Relaxed structures: VSnS3Se

The amount of Cl in VSnS3Se was varied, by putting it in place of one Se atom in cells of 36 and 24 atoms. In each cell the atoms and the lattice relaxed.

Cl substituting for Se in VSnS3Se (Ima2), 16.7% Cl, spin-polarized, relaxed in r2SCAN:
36
Lattice="-7.6142 0 0 0 -10.3286 -0.0067 -3.8071 5.1711 10.2452" pbc="T T T"
S -1.904 -5.31 0.074
S -5.711 -5.003 0.061
S -7.82 -7.788 1.732
S -3.601 -7.788 1.732
S -7.417 -2.532 1.739
S -4.004 -2.532 1.739
Sn -7.541 0.016 1.831
Sn -3.881 0.016 1.831
Se -1.904 -5.242 3.258
Se -5.711 -5.111 3.25
V -5.711 -2.584 3.33
V -1.904 -7.779 3.369
S -1.904 0.103 3.425
S -5.711 -0.134 3.555
Sn -7.614 -5.137 5.158
Sn -3.807 -5.137 5.158
S -7.399 -2.582 5.161
S -4.022 -2.582 5.161
S -7.819 2.583 5.169
S -3.602 2.583 5.169
Se -5.711 -0.055 6.711
Se -9.518 0.031 6.673
V -9.518 2.582 6.717
V -5.711 -2.63 6.776
S -9.518 -5.312 6.864
S -5.711 -5.018 6.874
S -7.4 -2.572 8.589
S -4.021 -2.572 8.589
Sn -7.628 -0.011 8.559
Sn -3.793 -0.011 8.559
S -7.827 2.583 8.557
S -3.594 2.583 8.557
Se -9.518 -5.205 10.12
V -9.518 2.547 10.122
Cl -5.711 -5.036 10.167
V -5.711 -2.464 10.206

Cl substituting for Se in VSnS3Se (Ima2), 16.7% Cl, spin-polarized, relaxed in PBEsol:
36
Lattice="-7.7491 0 0 0 -10.2713 0.0091 -3.8745 5.127 9.8742" pbc="T T T"
S -1.937 -5.359 0.117
S -5.812 -4.916 0.129
S -7.986 -7.712 1.685
S -3.637 -7.712 1.685
S -7.51 -2.552 1.695
S -4.113 -2.552 1.695
Sn -7.681 0.001 1.762
Sn -3.942 0.001 1.762
Se -1.937 -5.249 3.059
Se -5.812 -5.029 3.059
V -1.937 -7.726 3.231
V -5.812 -2.552 3.265
S -1.937 0.189 3.382
S -5.812 -0.208 3.498
Sn -7.758 -5.129 4.958
Sn -3.865 -5.129 4.958
S -7.501 -2.559 5.003
S -4.122 -2.559 5.003
S -7.988 2.547 4.969
S -3.635 2.547 4.969
Se -5.812 -0.115 6.397
Se -9.686 0.064 6.362
V -9.686 2.582 6.486
V -5.812 -2.675 6.582
S -9.686 -5.369 6.704
S -5.812 -4.948 6.685
Sn -7.764 -0.004 8.237
Sn -3.86 -0.004 8.237
S -7.514 -2.589 8.291
S -4.11 -2.589 8.291
S -7.991 2.574 8.264
S -3.633 2.574 8.264
Se -9.686 -5.231 9.681
Cl -5.812 -4.98 9.773
V -5.812 -2.488 9.834
V -9.686 2.524 9.798

Cl substituting for Se in VSnS3Se (Ima2), 25% Cl, spin-polarized, relaxed in r2SCAN:
24
Lattice="-3.8091 -5.1478 -3.3989 3.8091 -5.1478 -3.3989 -3.8091 -5.2072 10.2905" pbc="T T T"
S -0.21 -7.753 -5.081
V -1.905 -7.766 -3.451
S -1.905 -10.204 -3.372
S 0.21 -2.605 -1.682
S -3.606 -7.676 -1.631
S -0.203 -7.676 -1.631
Sn -3.734 -5.121 -1.57
Sn -0.075 -5.121 -1.57
Se -1.905 -10.25 -0.113
V -1.905 -7.701 -0.029
S -1.905 -5.283 0.175
Sn -3.773 -10.396 1.797
S -3.601 -7.776 1.798
S -0.208 -7.776 1.798
V -1.905 -7.752 3.33
Se -1.905 -5.222 3.332
S -1.905 -10.213 3.514
S -3.595 -7.794 5.186
S -0.214 -7.794 5.186
Sn -3.846 -5.248 5.196
Se -5.714 -10.386 6.773
Cl -1.905 -10.25 6.81
V -1.905 -7.71 6.792
S -1.905 -5.382 6.911

Cl substituting for Se in VSnS3Se (Ima2), 25% Cl, spin-polarized, relaxed in PBEsol:
24
Lattice="-3.881 -5.1366 -3.2974 3.881 -5.1366 -3.2974 -3.881 -5.1547 9.9209" pbc="T T T"
S -0.248 -7.702 -4.916
V -1.94 -7.712 -3.404
S -1.94 -10.021 -3.186
S -3.635 -7.703 -1.595
S -0.246 -7.703 -1.595
S 0.248 -2.565 -1.619
Sn -3.823 -5.138 -1.53
Sn -0.058 -5.138 -1.53
Se -1.94 -10.197 -0.211
V -1.94 -7.667 -0.062
S -1.94 -5.363 0.212
Sn -3.867 -10.288 1.661
Sn -0.014 -10.288 1.661
S -3.634 -7.715 1.725
S -0.247 -7.715 1.725
Se -1.94 -5.257 3.12
V -1.94 -7.808 3.272
S -1.94 -10.113 3.395
S -3.645 -7.739 5.019
S -0.236 -7.739 5.019
Se -5.821 -10.419 6.412
Cl -1.94 -10.117 6.489
V -1.94 -7.644 6.54
S -1.94 -5.377 6.7
